Trigonal Pb2MnSe2Te from first principles

The starting structure is that of PbSe (Fm-3m), with 1/3 of the Pb replaced by Mn and 1/3 of the Se replaced by Te in one ordered arrangement.

The geometry is from PBEsol (VASP, 500 eV cutoff) under symmetry constraints. Single-point runs followed with the hybrid HSE06 (VASP). Values from the machine-learned potential PET-OMat-S follow a separate relaxation.

Computing times, on virtual CPUs of a shared server
Method | k-points | One run
PBEsol (VASP) | 10×10×4 | 3.3 min on 8 CPUs
HSE06 (VASP) | 6×6×2 | 12 min on 16 CPUs
PET-OMat-S | n/a | under 1 s on 1 CPU
One run is the wall time to compute the 6-atom cell from scratch, at fixed geometry with those k-points, plus any analysis of its bands, orbitals and charges, which differs between methods.

Spin-orbit coupling is left out of the properties listed below, though the crystal holds Pb and Te. The formation energy's elemental references include antiferromagnetic fcc Mn. The spins were started parallel, and another order may lie lower.

data_Pb2MnSe2Te
_symmetry_space_group_name_H-M 'P3m1'
_symmetry_Int_Tables_number 156
_cell_length_a 4.19
_cell_length_b 4.19
_cell_length_c 10.479
_cell_angle_alpha 90
_cell_angle_beta 90
_cell_angle_gamma 120
loop_
_atom_site_label
_atom_site_fract_x
_atom_site_fract_y
_atom_site_fract_z
Mn1 0.3333 0.6667 0.6497
Se1 0.3333 0.6667 0.1747
Se2 0 0 0.529
Te1 0.6667 0.3333 0.8016
Pb1 0 0 0
Pb2 0.6667 0.3333 0.3449

At 0 K, PET-OMat-S finds no imaginary vibration in a supercell of 24 atoms.

Property | Method and value
Band gap (eV) | PBEsol gives 0.03, HSE06 gives 0.46
Formation energy (eV/atom) | PBEsol gives −0.337, PET-OMat-S gives −0.406
Spin moment per atom (μB) | PBEsol gives 0.83, HSE06 gives 0.83
Volume per atom (Å³) | PBEsol gives 26.56, PET-OMat-S gives 28.16
Bulk modulus (GPa) | PET-OMat-S gives 43

The PBEsol gap is so narrow that the bands may be crossed or inverted.